Relaxed structures: Zr2S3Se

In Zr2S3Se, every Zr atom was replaced by Ti, Sn or Hf. Each began in the structure of Zr2S3Se, and the atoms and the lattice relaxed within its symmetry.

Zr2S3Se (C2/m), relaxed in rev-vdW-DF2 (VASP):
{"group": "C2/m", "cell": {"a": 15.928, "b": 3.688, "c": 12.395, "beta": 128.25}, "sites": [["S", "4i", 0.0649, 0, 0.1936], ["S", "4i", 0.1838, 0, 0.5518], ["S", "4i", 0.1865, 0.5, 0.0564], ["Se", "4i", 0.0669, 0.5, 0.6856], ["Zr", "4i", 0.1249, 0, 0.88], ["Zr", "4i", 0.127, 0.5, 0.3734]]}

Sn2S3Se (C2/m), relaxed in rev-vdW-DF2 (VASP):
{"group": "C2/m", "cell": {"a": 16.138, "b": 3.731, "c": 12.361, "beta": 128.23}, "sites": [["S", "4i", 0.0633, 0, 0.1925], ["S", "4i", 0.1856, 0.5, 0.0571], ["S", "4i", 0.1895, 0, 0.5606], ["Se", "4i", 0.0662, 0.5, 0.6821], ["Sn", "4i", 0.1254, 0, 0.8771], ["Sn", "4i", 0.1257, 0.5, 0.3758]]}

Hf2S3Se (C2/m), relaxed in r2SCAN+D3(BJ) (VASP):
{"group": "C2/m", "cell": {"a": 15.961, "b": 3.654, "c": 12.447, "beta": 128.95}, "sites": [["Hf", "4i", 0.1254, 0, 0.8782], ["Hf", "4i", 0.1266, 0.5, 0.3748], ["S", "4i", 0.0633, 0, 0.1966], ["S", "4i", 0.1862, 0.5, 0.0527], ["S", "4i", 0.1864, 0, 0.5522], ["Se", "4i", 0.0661, 0.5, 0.6866]]}

Sn2S3Se (C2/m), held on the lattice of Zr2S3Se, relaxed in rev-vdW-DF2 (VASP):
{"group": "C2/m", "cell": {"a": 15.931, "b": 3.69, "c": 12.39, "beta": 128.27}, "sites": [["S", "4i", 0.0654, 0, 0.1936], ["S", "4i", 0.1834, 0.5, 0.056], ["S", "4i", 0.1876, 0, 0.5596], ["Se", "4i", 0.0686, 0.5, 0.6833], ["Sn", "4i", 0.1254, 0, 0.8769], ["Sn", "4i", 0.1255, 0.5, 0.3758]]}
